Computed properties of LaVO2S2 (R-3m)

LaVO2S2 was derived from LaTaO2S2 (R-3m; itself made from CeO2 by substitution) by replacing Ta by V.

The geometry is from PBE (420 eV cutoff) under symmetry constraints. Values from the machine-learned potential PET-OMat-S follow a separate relaxation.

Computing times, on virtual CPUs of a shared Intel Xeon (Granite Rapids) server
Method | k-points | One run
PBE | 11×11×11 | 2.1 min on 2 CPUs
PET-OMat-S | n/a | under 1 s on 1 CPU
One run is the wall time to compute the 6-atom cell from scratch, at fixed geometry with those k-points, plus any analysis of its bands, orbitals and charges, which differs between methods.

A machine-learned potential finds that this structure, once disturbed, distorts and gains at least 575 meV per atom. The density of states is a broadened average over interpolated bands, and can be 20% or more from the value at the Fermi level itself. The formation energy's elemental references include the S8 molecule. The spins were started parallel, and another order may lie lower.

data_LaVO2S2
_symmetry_space_group_name_H-M 'R-3m'
_symmetry_Int_Tables_number 166
_cell_length_a 3.733
_cell_length_b 3.733
_cell_length_c 25.288
_cell_angle_alpha 90
_cell_angle_beta 90
_cell_angle_gamma 120
loop_
_atom_site_label
_atom_site_fract_x
_atom_site_fract_y
_atom_site_fract_z
O1 0 0 0.3299
S1 0 0 0.0958
La1 0 0 0.5
V1 0 0 0

At 0 K, PET-OMat-S finds it unstable against strain.

Property | PBE | PET-OMat-S
Formation energy (eV/atom) | −1.266 | n/a
Spin moment per atom (μB) | 0.03 | n/a
Volume per atom (Å³) | 16.96 | 17.48
Density of states at E_F (states/eV per atom) | 0.36 | n/a

It has no band gap in PBE, and the states at the Fermi level are mainly V d and O p.